Computed properties of Ni8Ge3Si5 (Cm)

The starting structure is that of NiSi (Pnma), with 3/8 of the Si replaced by Ge in one ordered arrangement.

Method
The geometry is from PBEsol (VASP, 500 eV cutoff) under symmetry constraints. Values from the machine-learned potential PET-OMat-S follow a separate relaxation.

Computing times, on virtual CPUs of a shared server
Method | k-points | One run
PBEsol (VASP) | 5×5×6 | 4.1 min on 4 CPUs
PET-OMat-S | n/a | under 1 s on 1 CPU
One run is the wall time to compute the 16-atom cell from scratch, at fixed geometry with those k-points, plus any analysis of its bands, orbitals and charges, which differs between methods.

The density of states is a broadened average over interpolated bands, and can be 20% or more from the value at the Fermi level itself. The properties listed below are for a state with no moment on Ni. The k-mesh alone can make changes of about 3% in the density of states, so its trend here is hardly resolved.

Structure
The crystal is monoclinic (Cm). Its primitive cell in extended XYZ format, in Å:
16
Lattice="-3.3619 -0.0042 5.6153 3.3619 -0.0042 5.6153 0 5.2158 0" pbc="T T T"
Si -1.664 0.956 6.541
Si 0 4.272 7.474
Si -1.687 3.57 4.707
Si 1.664 0.956 6.541
Si 1.687 3.57 4.707
Ni 0 2.58 5.973
Ni -1.649 2.659 8.043
Ni 0 5.149 5.292
Ni 1.723 0.01 3.158
Ni 0 2.545 0.347
Ni 1.649 2.659 8.043
Ni 0 5.154 10.899
Ni -1.723 0.01 3.158
Ge 0 1.655 9.351
Ge 0 4.264 1.893
Ge 0 1.651 3.718

Stability
At 0 K, PET-OMat-S finds no imaginary vibration in a supercell of 32 atoms.

Properties
Formation energy (eV/atom): PBEsol gives −0.496, PET-OMat-S gives −0.391
Volume per atom (Å³): PBEsol gives 12.31, PET-OMat-S gives 12.69
Bulk modulus (GPa): PET-OMat-S gives 152
Density of states within 0.4 eV of E_F (states/eV per atom): PBEsol gives 0.29

It has no band gap in PBEsol, and the states at the Fermi level are mainly Ni d.